Relaxed structures: HfZr2TiO8

Biaxial strain was applied to HfZr2TiO8 in the (001) plane. Positive strain is tensile. Indices refer to the conventional cell of the ordered crystal (Pm). The atoms and the rest of the lattice relaxed, so that the only stress is the imposed one.

HfZr2TiO8 (Pm), -2.4% biaxial strain in the (001) plane, relaxed in PBEsol (VASP):
{"group": "Pm", "cell": {"a": 5.206, "b": 3.326, "c": 7.712, "beta": 103.55}, "sites": [["Hf", "1a", 0.016, 0, 0.9566], ["O", "1a", 0.182, 0, 0.7443], ["O", "1a", 0.192, 0, 0.2383], ["O", "1a", 0.6523, 0, 0.7602], ["O", "1a", 0.6923, 0, 0.2499], ["O", "1b", 0.3129, 0.5, 0.9981], ["O", "1b", 0.3254, 0.5, 0.5156], ["O", "1b", 0.8082, 0.5, 0.9867], ["O", "1b", 0.8221, 0.5, 0.5009], ["Ti", "1b", 0.4774, 0.5, 0.7948], ["Zr", "1a", 0.0327, 0, 0.4654], ["Zr", "1b", 0.4868, 0.5, 0.2891]]}

HfZr2TiO8 (Pm), -1.2% biaxial strain in the (001) plane, relaxed in PBEsol (VASP):
{"group": "Pm", "cell": {"a": 5.27, "b": 3.367, "c": 7.645, "beta": 103.97}, "sites": [["Hf", "1a", 0.0149, 0, 0.9557], ["O", "1a", 0.1806, 0, 0.7439], ["O", "1a", 0.1926, 0, 0.2383], ["O", "1a", 0.6476, 0, 0.7625], ["O", "1a", 0.6874, 0, 0.2505], ["O", "1b", 0.3141, 0.5, 0.998], ["O", "1b", 0.3253, 0.5, 0.5161], ["O", "1b", 0.8138, 0.5, 0.9855], ["O", "1b", 0.8267, 0.5, 0.4998], ["Ti", "1b", 0.4778, 0.5, 0.7956], ["Zr", "1a", 0.0318, 0, 0.4641], ["Zr", "1b", 0.4874, 0.5, 0.29]]}

HfZr2TiO8 (Pm), +1.2% biaxial strain in the (001) plane, relaxed in PBEsol (VASP):
{"group": "Pm", "cell": {"a": 5.398, "b": 3.449, "c": 7.517, "beta": 104.79}, "sites": [["Hf", "1a", 0.012, 0, 0.9538], ["O", "1a", 0.176, 0, 0.7429], ["O", "1a", 0.1933, 0, 0.2381], ["O", "1a", 0.6386, 0, 0.7682], ["O", "1a", 0.6779, 0, 0.2524], ["O", "1b", 0.3178, 0.5, 0.998], ["O", "1b", 0.3266, 0.5, 0.5178], ["O", "1b", 0.8245, 0.5, 0.9822], ["O", "1b", 0.8357, 0.5, 0.4963], ["Ti", "1b", 0.479, 0.5, 0.7972], ["Zr", "1a", 0.0295, 0, 0.4612], ["Zr", "1b", 0.489, 0.5, 0.292]]}

HfZr2TiO8 (Pm), +2.4% biaxial strain in the (001) plane, relaxed in PBEsol (VASP):
{"group": "Pm", "cell": {"a": 5.462, "b": 3.49, "c": 7.458, "beta": 105.14}, "sites": [["Hf", "1a", 0.0102, 0, 0.9528], ["O", "1a", 0.1722, 0, 0.7421], ["O", "1a", 0.1933, 0, 0.2379], ["O", "1a", 0.6343, 0, 0.7719], ["O", "1a", 0.6734, 0, 0.2539], ["O", "1b", 0.3208, 0.5, 0.998], ["O", "1b", 0.3281, 0.5, 0.5189], ["O", "1b", 0.8297, 0.5, 0.9801], ["O", "1b", 0.84, 0.5, 0.4936], ["Ti", "1b", 0.4801, 0.5, 0.7981], ["Zr", "1a", 0.028, 0, 0.4596], ["Zr", "1b", 0.4899, 0.5, 0.2929]]}

HfZr2TiO8 (Pm), +2.4% biaxial strain in the (001) plane, other dimensions held, relaxed in PBEsol (VASP):
{"group": "Pm", "cell": {"a": 5.462, "b": 3.49, "c": 7.59, "beta": 104.72}, "sites": [["Hf", "1a", 0.0125, 0, 0.9533], ["O", "1a", 0.1675, 0, 0.7408], ["O", "1a", 0.1904, 0, 0.2371], ["O", "1a", 0.6337, 0, 0.7752], ["O", "1a", 0.6736, 0, 0.2567], ["O", "1b", 0.3239, 0.5, 0.9983], ["O", "1b", 0.3303, 0.5, 0.519], ["O", "1b", 0.8307, 0.5, 0.9773], ["O", "1b", 0.8395, 0.5, 0.4905], ["Ti", "1b", 0.4798, 0.5, 0.7985], ["Zr", "1a", 0.0292, 0, 0.4603], ["Zr", "1b", 0.489, 0.5, 0.293]]}
